Relaxed structures: RhPd2In4

One point defect at a time was put into RhPd2In4: Rh vacancy; Pd-on-Rh antisite; Pd vacancy. The perfect cell has 28 atoms. Its lattice was held, and the atoms relaxed.

RhPd2In4 (I4/mmm), relaxed in r2SCAN+SOC:
{"group": "I4/mmm", "cell": {"a": 6.371, "c": 6.575}, "sites": [["In", "8f", 0.25, 0.25, 0.25], ["Pd", "4c", 0, 0.5, 0], ["Rh", "2a", 0, 0, 0]]}

A neutral Rh vacancy in RhPd2In4 (I4/mmm), 28-atom cell, relaxed in r2SCAN:
{"group": "I4/mmm", "cell": {"a": 9.014, "c": 13.151}, "sites": [["In", "16n", 0, 0.2487, 0.1233], ["In", "16n", 0, 0.2506, 0.375], ["Pd", "8f", 0.25, 0.25, 0.25], ["Pd", "8h", 0.2491, 0.2491, 0], ["Rh", "2b", 0, 0, 0.5], ["Rh", "4d", 0, 0.5, 0.25]]}

A neutral Rh vacancy in RhPd2In4 (I4/mmm), 28-atom cell, relaxed in PBEsol:
{"group": "I4/mmm", "cell": {"a": 8.956, "c": 13.092}, "sites": [["In", "16n", 0, 0.2479, 0.1229], ["In", "16n", 0, 0.2507, 0.3747], ["Pd", "8f", 0.25, 0.25, 0.25], ["Pd", "8h", 0.2498, 0.2498, 0.5], ["Rh", "2b", 0, 0, 0.5], ["Rh", "4d", 0, 0.5, 0.25]]}

A neutral Pd-on-Rh antisite in RhPd2In4 (I4/mmm), 28-atom cell, relaxed in r2SCAN:
{"group": "I4/mmm", "cell": {"a": 9.014, "c": 13.151}, "sites": [["In", "16n", 0, 0.2495, 0.3752], ["In", "16n", 0, 0.2529, 0.1254], ["Pd", "2a", 0, 0, 0], ["Pd", "8f", 0.25, 0.25, 0.25], ["Pd", "8h", 0.2493, 0.2493, 0], ["Rh", "2b", 0, 0, 0.5], ["Rh", "4d", 0, 0.5, 0.25]]}

A neutral Pd-on-Rh antisite in RhPd2In4 (I4/mmm), 28-atom cell, relaxed in PBEsol:
{"group": "I4/mmm", "cell": {"a": 8.956, "c": 13.092}, "sites": [["In", "16n", 0, 0.2495, 0.3751], ["In", "16n", 0, 0.2526, 0.1253], ["Pd", "2a", 0, 0, 0], ["Pd", "8f", 0.25, 0.25, 0.25], ["Pd", "8h", 0.2497, 0.2497, 0], ["Rh", "2b", 0, 0, 0.5], ["Rh", "4d", 0, 0.5, 0.25]]}

A neutral Pd vacancy in RhPd2In4 (I4/mmm), 28-atom cell, relaxed in r2SCAN:
{"group": "Fmmm", "cell": {"a": 12.747, "b": 12.747, "c": 13.151}, "sites": [["In", "32p", 0.1243, 0.1224, 0.3764], ["In", "32p", 0.1246, 0.1256, 0.125], ["Pd", "4a", 0, 0, 0], ["Pd", "8e", 0.25, 0.25, 0], ["Pd", "8f", 0.25, 0.25, 0.25], ["Pd", "8i", 0, 0, 0.2516], ["Rh", "8c", 0, 0.25, 0.25], ["Rh", "8g", 0.2494, 0, 0]]}

A neutral Pd vacancy in RhPd2In4 (I4/mmm), 28-atom cell, relaxed in PBEsol:
{"group": "Fmmm", "cell": {"a": 12.666, "b": 12.666, "c": 13.092}, "sites": [["In", "32p", 0.1238, 0.1222, 0.3773], ["In", "32p", 0.1247, 0.1257, 0.1254], ["Pd", "4a", 0, 0, 0], ["Pd", "8e", 0.25, 0.25, 0], ["Pd", "8f", 0.25, 0.25, 0.25], ["Pd", "8i", 0, 0, 0.2513], ["Rh", "8c", 0, 0.25, 0.25], ["Rh", "8g", 0.2474, 0, 0]]}

A neutral Pd vacancy in RhPd2In4 (I4/mmm), 28-atom cell, relaxed in r2SCAN+SOC:
{"group": "Fmmm", "cell": {"a": 12.742, "b": 12.742, "c": 13.15}, "sites": [["In", "32p", 0.1244, 0.1223, 0.3762], ["In", "32p", 0.1246, 0.1256, 0.1249], ["Pd", "4a", 0, 0, 0], ["Pd", "8e", 0.25, 0.25, 0], ["Pd", "8f", 0.25, 0.25, 0.25], ["Pd", "8i", 0, 0, 0.2515], ["Rh", "8c", 0, 0.25, 0.25], ["Rh", "8g", 0.2497, 0, 0]]}
